Relaxed structures: Ag2CS3

In Ag2CS3, every Ag atom was replaced by Li or Au. Each began in the structure of Ag2CS3, and the atoms and the lattice relaxed within its symmetry.

Ag2CS3 (P21/m), relaxed in r2SCAN+D3(BJ) (our DFT code):
{"group": "P2_1/m", "cell": {"a": 3.875, "b": 11.233, "c": 5.562, "beta": 98.09}, "sites": [["Ag", "4f", 0.1093, 0.5671, 0.2182], ["C", "2e", 0.1437, 0.25, 0.2768], ["S", "2e", 0.129, 0.75, 0.9921], ["S", "4f", 0.2783, 0.1208, 0.4222]]}

Ag2CS3 (P21/m), relaxed in rVV10 (our DFT code):
{"group": "P2_1/m", "cell": {"a": 3.953, "b": 11.34, "c": 5.666, "beta": 98.3}, "sites": [["Ag", "4f", 0.1181, 0.5673, 0.2151], ["C", "2e", 0.1382, 0.25, 0.2783], ["S", "2e", 0.1391, 0.75, 0.9867], ["S", "4f", 0.2715, 0.1212, 0.4243]]}

Ag2CS3 (P21/m), relaxed in vdW-DF2 (VASP):
{"group": "P2_1/m", "cell": {"a": 4.193, "b": 11.53, "c": 5.88, "beta": 99.22}, "sites": [["Ag", "4f", 0.1186, 0.5663, 0.2125], ["C", "2e", 0.1335, 0.25, 0.2757], ["S", "2e", 0.132, 0.75, 0.9843], ["S", "4f", 0.2616, 0.1232, 0.4193]]}

Ag2CS3 (P21/m), relaxed in HSE06+D3(BJ) (our DFT code):
{"group": "P2_1/m", "cell": {"a": 3.813, "b": 11.183, "c": 5.537, "beta": 97.2}, "sites": [["Ag", "4f", 0.1159, 0.5687, 0.2201], ["C", "2e", 0.1491, 0.25, 0.2766], ["S", "2e", 0.1282, 0.75, 0.9873], ["S", "4f", 0.2859, 0.1208, 0.4193]]}

Ag2CS3 (P21/m), relaxed in optB88-vdW (CP2K):
{"group": "P2_1/m", "cell": {"a": 3.964, "b": 11.352, "c": 5.654, "beta": 98.72}, "sites": [["Ag", "4f", 0.1029, 0.5685, 0.2172], ["C", "2e", 0.135, 0.25, 0.2804], ["S", "2e", 0.1482, 0.75, 0.9846], ["S", "4f", 0.273, 0.1208, 0.4258]]}

Li2CS3 (P21/m), relaxed in rVV10 (our DFT code):
{"group": "P2_1/m", "cell": {"a": 4.024, "b": 11.284, "c": 5.269, "beta": 100.23}, "sites": [["C", "2e", 0.1535, 0.25, 0.2734], ["Li", "4f", 0.1364, 0.5876, 0.294], ["S", "2e", 0.1376, 0.75, 0.0031], ["S", "4f", 0.2966, 0.1174, 0.4224]]}

Li2CS3 (P21/m), relaxed in vdW-DF2 (VASP):
{"group": "P2_1/m", "cell": {"a": 4.139, "b": 11.41, "c": 5.358, "beta": 100.74}, "sites": [["C", "2e", 0.1476, 0.25, 0.2722], ["Li", "4f", 0.1484, 0.5891, 0.3003], ["S", "2e", 0.1327, 0.75, 0.0046], ["S", "4f", 0.2845, 0.1184, 0.4228]]}

Li2CS3 (P21/m), relaxed in HSE06+D3(BJ) (our DFT code):
{"group": "P2_1/m", "cell": {"a": 3.91, "b": 11.098, "c": 5.165, "beta": 99.83}, "sites": [["C", "2e", 0.158, 0.25, 0.2714], ["Li", "4f", 0.13, 0.5865, 0.2923], ["S", "2e", 0.1366, 0.75, 0.0051], ["S", "4f", 0.304, 0.117, 0.4192]]}

Au2CS3 (P21/m), relaxed in rVV10 (our DFT code):
{"group": "P2_1/m", "cell": {"a": 3.756, "b": 10.889, "c": 6.264, "beta": 95.67}, "sites": [["Au", "4f", 0.1406, 0.5628, 0.1918], ["C", "2e", 0.1179, 0.25, 0.2406], ["S", "2e", 0.1499, 0.75, 0.0053], ["S", "4f", 0.2352, 0.1201, 0.386]]}

Au2CS3 (P21/m), relaxed in vdW-DF2 (VASP) (doubtful: it relaxed to a cell whose proportions differ from the given one's by over 8%):
{"group": "P2_1/m", "cell": {"a": 3.955, "b": 10.945, "c": 6.771, "beta": 97.84}, "sites": [["Au", "4f", 0.143, 0.5633, 0.1833], ["C", "2e", 0.107, 0.25, 0.2358], ["S", "2e", 0.1587, 0.75, 0.998], ["S", "4f", 0.2212, 0.12, 0.3723]]}

Au2CS3 (P21/m), relaxed in HSE06+D3(BJ) (our DFT code):
{"group": "P2_1/m", "cell": {"a": 3.668, "b": 10.719, "c": 6.033, "beta": 94.26}, "sites": [["Au", "4f", 0.1395, 0.563, 0.1942], ["C", "2e", 0.1281, 0.25, 0.2422], ["S", "2e", 0.1306, 0.75, 0.007], ["S", "4f", 0.2476, 0.1197, 0.3876]]}

Au2CS3 (P21/m), relaxed in optB88-vdW (CP2K):
{"group": "P2_1/m", "cell": {"a": 3.75, "b": 10.854, "c": 6.276, "beta": 95.42}, "sites": [["Au", "4f", 0.1354, 0.5627, 0.1892], ["C", "2e", 0.115, 0.25, 0.2414], ["S", "2e", 0.1571, 0.75, 0.0035], ["S", "4f", 0.2315, 0.1193, 0.3865]]}
